Relaxed structures: HfVO4

A uniaxial stress strained HfVO4 along [001]. Positive strain is tensile. Indices refer to the conventional cell of the ordered crystal (Cmmm). On the tetragonal axes of the simpler crystal in which V and Hf aren't told apart, [001] is of the type <001>. The atoms and the rest of the lattice relaxed, so that the only stress is the imposed one.

HfVO4 (Cmmm), +0.75% uniaxial strain along [001], spin-polarized, relaxed in PBEsol (VASP):
{"group": "Cmmm", "cell": {"a": 6.504, "b": 6.576, "c": 3.103}, "sites": [["Hf", "2a", 0, 0, 0], ["O", "4h", 0.2069, 0, 0.5], ["O", "4i", 0, 0.316, 0], ["V", "2c", 0, 0.5, 0.5]]}

HfVO4 (Cmmm), +0.75% uniaxial strain along [001], spin-polarized, relaxed in PBE (SIESTA):
{"group": "Cmmm", "cell": {"a": 6.551, "b": 6.644, "c": 3.153}, "sites": [["Hf", "2a", 0, 0, 0], ["O", "4h", 0.207, 0, 0.5], ["O", "4i", 0, 0.3155, 0], ["V", "2c", 0, 0.5, 0.5]]}

HfVO4 (Cmmm), +1.5% uniaxial strain along [001], spin-polarized, relaxed in PBEsol (VASP):
{"group": "Cmmm", "cell": {"a": 6.48, "b": 6.563, "c": 3.127}, "sites": [["Hf", "2a", 0, 0, 0], ["O", "4h", 0.2067, 0, 0.5], ["O", "4i", 0, 0.316, 0], ["V", "2c", 0, 0.5, 0.5]]}

HfVO4 (Cmmm), +1.5% uniaxial strain along [001], spin-polarized, relaxed in PBE (SIESTA):
{"group": "Cmmm", "cell": {"a": 6.528, "b": 6.632, "c": 3.177}, "sites": [["Hf", "2a", 0, 0, 0], ["O", "4h", 0.2069, 0, 0.5], ["O", "4i", 0, 0.3155, 0], ["V", "2c", 0, 0.5, 0.5]]}

HfVO4 (Cmmm), +2.25% uniaxial strain along [001], spin-polarized, relaxed in PBEsol (VASP):
{"group": "Cmmm", "cell": {"a": 6.457, "b": 6.551, "c": 3.15}, "sites": [["Hf", "2a", 0, 0, 0], ["O", "4h", 0.2066, 0, 0.5], ["O", "4i", 0, 0.316, 0], ["V", "2c", 0, 0.5, 0.5]]}

HfVO4 (Cmmm), +2.25% uniaxial strain along [001], spin-polarized, relaxed in PBE (SIESTA):
{"group": "Cmmm", "cell": {"a": 6.504, "b": 6.62, "c": 3.2}, "sites": [["Hf", "2a", 0, 0, 0], ["O", "4h", 0.2068, 0, 0.5], ["O", "4i", 0, 0.3154, 0], ["V", "2c", 0, 0.5, 0.5]]}

HfVO4 (Cmmm), +2.25% uniaxial strain along [001], other dimensions held, spin-polarized, relaxed in PBEsol (VASP):
{"group": "Cmmm", "cell": {"a": 6.527, "b": 6.589, "c": 3.15}, "sites": [["Hf", "2a", 0, 0, 0], ["O", "4h", 0.2063, 0, 0.5], ["O", "4i", 0, 0.3163, 0], ["V", "2c", 0, 0.5, 0.5]]}

HfVO4 (Cmmm), +2.25% uniaxial strain along [001], other dimensions held, spin-polarized, relaxed in PBE (SIESTA):
{"group": "Cmmm", "cell": {"a": 6.575, "b": 6.657, "c": 3.2}, "sites": [["Hf", "2a", 0, 0, 0], ["O", "4h", 0.2065, 0, 0.5], ["O", "4i", 0, 0.3157, 0], ["V", "2c", 0, 0.5, 0.5]]}
